Relaxed structures: ScWMo4

A uniaxial stress strained ScWMo4 along [001]. Positive strain is tensile. Indices refer to the conventional cell of the ordered crystal (C2/m). On the tetragonal axes of the simpler crystal in which Sc and W aren't told apart, [001] is of the type <100>. The atoms and the rest of the lattice relaxed, so that the only stress is the imposed one.

ScWMo4 (C2/m), relaxed in PBEsol (VASP):
{"group": "C2/m", "cell": {"a": 10.093, "b": 3.152, "c": 6.328, "beta": 108.39}, "sites": [["Mo", "4i", 0.1725, 0.5, 0.8305], ["Mo", "4i", 0.1729, 0.5, 0.3429], ["Sc", "2a", 0, 0, 0], ["W", "2c", 0, 0, 0.5]]}

ScWMo4 (C2/m), -2% uniaxial strain along [001], relaxed in r2SCAN (VASP):
{"group": "C2/m", "cell": {"a": 10.218, "b": 3.189, "c": 6.255, "beta": 107.98}, "sites": [["Mo", "4i", 0.173, 0.5, 0.8312], ["Mo", "4i", 0.1737, 0.5, 0.3429], ["Sc", "2a", 0, 0, 0], ["W", "2c", 0, 0, 0.5]]}

ScWMo4 (C2/m), -2% uniaxial strain along [001], relaxed in PBEsol (VASP):
{"group": "C2/m", "cell": {"a": 10.127, "b": 3.165, "c": 6.202, "beta": 107.96}, "sites": [["Mo", "4i", 0.1725, 0.5, 0.8316], ["Mo", "4i", 0.1731, 0.5, 0.342], ["Sc", "2a", 0, 0, 0], ["W", "2c", 0, 0, 0.5]]}

ScWMo4 (C2/m), -1% uniaxial strain along [001], relaxed in r2SCAN (VASP):
{"group": "C2/m", "cell": {"a": 10.201, "b": 3.183, "c": 6.318, "beta": 108.19}, "sites": [["Mo", "4i", 0.1731, 0.5, 0.8307], ["Mo", "4i", 0.1736, 0.5, 0.3434], ["Sc", "2a", 0, 0, 0], ["W", "2c", 0, 0, 0.5]]}

ScWMo4 (C2/m), -1% uniaxial strain along [001], relaxed in PBEsol (VASP):
{"group": "C2/m", "cell": {"a": 10.109, "b": 3.159, "c": 6.265, "beta": 108.17}, "sites": [["Mo", "4i", 0.1725, 0.5, 0.8311], ["Mo", "4i", 0.173, 0.5, 0.3424], ["Sc", "2a", 0, 0, 0], ["W", "2c", 0, 0, 0.5]]}

ScWMo4 (C2/m), +1% uniaxial strain along [001], relaxed in r2SCAN (VASP):
{"group": "C2/m", "cell": {"a": 10.169, "b": 3.17, "c": 6.446, "beta": 108.64}, "sites": [["Mo", "4i", 0.1731, 0.5, 0.8295], ["Mo", "4i", 0.1732, 0.5, 0.3445], ["Sc", "2a", 0, 0, 0], ["W", "2c", 0, 0, 0.5]]}

ScWMo4 (C2/m), +1% uniaxial strain along [001], relaxed in PBEsol (VASP):
{"group": "C2/m", "cell": {"a": 10.077, "b": 3.145, "c": 6.392, "beta": 108.61}, "sites": [["Mo", "4i", 0.1726, 0.5, 0.83], ["Mo", "4i", 0.1727, 0.5, 0.3434], ["Sc", "2a", 0, 0, 0], ["W", "2c", 0, 0, 0.5]]}

ScWMo4 (C2/m), +2% uniaxial strain along [001], relaxed in r2SCAN (VASP):
{"group": "C2/m", "cell": {"a": 10.152, "b": 3.164, "c": 6.51, "beta": 108.87}, "sites": [["Mo", "4i", 0.173, 0.5, 0.3451], ["Mo", "4i", 0.1732, 0.5, 0.8288], ["Sc", "2a", 0, 0, 0], ["W", "2c", 0, 0, 0.5]]}

ScWMo4 (C2/m), +2% uniaxial strain along [001], relaxed in PBEsol (VASP):
{"group": "C2/m", "cell": {"a": 10.061, "b": 3.139, "c": 6.455, "beta": 108.84}, "sites": [["Mo", "4i", 0.1725, 0.5, 0.3439], ["Mo", "4i", 0.1726, 0.5, 0.8293], ["Sc", "2a", 0, 0, 0], ["W", "2c", 0, 0, 0.5]]}

ScWMo4 (C2/m), +2% uniaxial strain along [001], other dimensions held, relaxed in r2SCAN (VASP):
{"group": "C2/m", "cell": {"a": 10.205, "b": 3.176, "c": 6.51, "beta": 108.75}, "sites": [["Mo", "4i", 0.1733, 0.5, 0.8287], ["Mo", "4i", 0.1734, 0.5, 0.3453], ["Sc", "2a", 0, 0, 0], ["W", "2c", 0, 0, 0.5]]}

ScWMo4 (C2/m), +2% uniaxial strain along [001], other dimensions held, relaxed in PBEsol (VASP):
{"group": "C2/m", "cell": {"a": 10.113, "b": 3.152, "c": 6.455, "beta": 108.73}, "sites": [["Mo", "4i", 0.1728, 0.5, 0.8292], ["Mo", "4i", 0.1728, 0.5, 0.3442], ["Sc", "2a", 0, 0, 0], ["W", "2c", 0, 0, 0.5]]}
